Relaxed structures: Ba2IrO4

Biaxial strain was applied to Ba2IrO4 in the (100) plane. Positive strain is tensile. The atoms and the rest of the lattice relaxed, so that the only stress is the imposed one.

Ba2IrO4 (I4/mmm), relaxed in PBEsol:
{"group": "I4/mmm", "cell": {"a": 3.981, "c": 13.198}, "sites": [["Ba", "4e", 0, 0, 0.3546], ["Ir", "2a", 0, 0, 0], ["O", "4c", 0, 0.5, 0], ["O", "4e", 0, 0, 0.1553]]}

Ba2IrO4 (I4/mmm), -0.8% biaxial strain in the (100) plane, relaxed in r2SCAN:
{"group": "Immm", "cell": {"a": 3.977, "b": 4.035, "c": 13.253}, "sites": [["Ba", "4i", 0, 0, 0.3545], ["Ir", "2a", 0, 0, 0], ["O", "2b", 0, 0.5, 0.5], ["O", "2d", 0, 0.5, 0], ["O", "4i", 0, 0, 0.155]]}

Ba2IrO4 (I4/mmm), -0.8% biaxial strain in the (100) plane, relaxed in PBEsol:
{"group": "Immm", "cell": {"a": 3.95, "b": 4.01, "c": 13.091}, "sites": [["Ba", "4i", 0, 0, 0.3543], ["Ir", "2a", 0, 0, 0], ["O", "2b", 0, 0.5, 0.5], ["O", "2d", 0, 0.5, 0], ["O", "4i", 0, 0, 0.1561]]}

Ba2IrO4 (I4/mmm), -0.8% biaxial strain in the (100) plane, relaxed in HSE06:
{"group": "Immm", "cell": {"a": 3.956, "b": 4.039, "c": 13.227}, "sites": [["Ba", "4i", 0, 0, 0.3549], ["Ir", "2a", 0, 0, 0], ["O", "2b", 0, 0.5, 0.5], ["O", "2d", 0, 0.5, 0], ["O", "4i", 0, 0, 0.1543]]}

Ba2IrO4 (I4/mmm), +0.8% biaxial strain in the (100) plane, relaxed in r2SCAN:
{"group": "Immm", "cell": {"a": 3.984, "b": 4.041, "c": 13.466}, "sites": [["Ba", "4i", 0, 0, 0.3552], ["Ir", "2a", 0, 0, 0], ["O", "2b", 0, 0.5, 0.5], ["O", "2d", 0, 0.5, 0], ["O", "4i", 0, 0, 0.1535]]}

Ba2IrO4 (I4/mmm), +0.8% biaxial strain in the (100) plane, relaxed in PBEsol:
{"group": "Immm", "cell": {"a": 3.956, "b": 4.013, "c": 13.302}, "sites": [["Ba", "4i", 0, 0, 0.3549], ["Ir", "2a", 0, 0, 0], ["O", "2b", 0, 0.5, 0.5], ["O", "2d", 0, 0.5, 0], ["O", "4i", 0, 0, 0.1546]]}

Ba2IrO4 (I4/mmm), +0.8% biaxial strain in the (100) plane, relaxed in HSE06:
{"group": "Immm", "cell": {"a": 3.935, "b": 4.02, "c": 13.441}, "sites": [["Ba", "4i", 0, 0, 0.3553], ["Ir", "2a", 0, 0, 0], ["O", "2b", 0, 0.5, 0.5], ["O", "2d", 0, 0.5, 0], ["O", "4i", 0, 0, 0.1528]]}

Ba2IrO4 (I4/mmm), +1.6% biaxial strain in the (100) plane, relaxed in r2SCAN:
{"group": "Immm", "cell": {"a": 3.959, "b": 4.073, "c": 13.573}, "sites": [["Ba", "4i", 0, 0, 0.3556], ["Ir", "2a", 0, 0, 0], ["O", "2b", 0, 0.5, 0.5], ["O", "2d", 0, 0.5, 0], ["O", "4i", 0, 0, 0.1528]]}

Ba2IrO4 (I4/mmm), +1.6% biaxial strain in the (100) plane, relaxed in PBEsol:
{"group": "Immm", "cell": {"a": 3.932, "b": 4.045, "c": 13.408}, "sites": [["Ba", "4i", 0, 0, 0.3552], ["Ir", "2a", 0, 0, 0], ["O", "2b", 0, 0.5, 0.5], ["O", "2d", 0, 0.5, 0], ["O", "4i", 0, 0, 0.1539]]}

Ba2IrO4 (I4/mmm), +1.6% biaxial strain in the (100) plane, relaxed in HSE06:
{"group": "Immm", "cell": {"a": 3.907, "b": 4.052, "c": 13.547}, "sites": [["Ba", "4i", 0, 0, 0.3556], ["Ir", "2a", 0, 0, 0], ["O", "2b", 0, 0.5, 0.5], ["O", "2d", 0, 0.5, 0], ["O", "4i", 0, 0, 0.1522]]}

Ba2IrO4 (I4/mmm), +1.6% biaxial strain in the (100) plane, other dimensions held, relaxed in r2SCAN:
{"group": "Immm", "cell": {"a": 4.009, "b": 4.073, "c": 13.573}, "sites": [["Ba", "4i", 0, 0, 0.356], ["Ir", "2a", 0, 0, 0], ["O", "2b", 0, 0.5, 0.5], ["O", "2d", 0, 0.5, 0], ["O", "4i", 0, 0, 0.1526]]}

Ba2IrO4 (I4/mmm), +1.6% biaxial strain in the (100) plane, other dimensions held, relaxed in PBEsol:
{"group": "Immm", "cell": {"a": 3.982, "b": 4.045, "c": 13.408}, "sites": [["Ba", "4i", 0, 0, 0.3557], ["Ir", "2a", 0, 0, 0], ["O", "2b", 0, 0.5, 0.5], ["O", "2d", 0, 0.5, 0], ["O", "4i", 0, 0, 0.1537]]}

Ba2IrO4 (I4/mmm), +1.6% biaxial strain in the (100) plane, other dimensions held, relaxed in HSE06:
{"group": "Immm", "cell": {"a": 3.988, "b": 4.052, "c": 13.547}, "sites": [["Ba", "4i", 0, 0, 0.3566], ["Ir", "2a", 0, 0, 0], ["O", "2b", 0, 0.5, 0.5], ["O", "2d", 0, 0.5, 0], ["O", "4i", 0, 0, 0.1515]]}
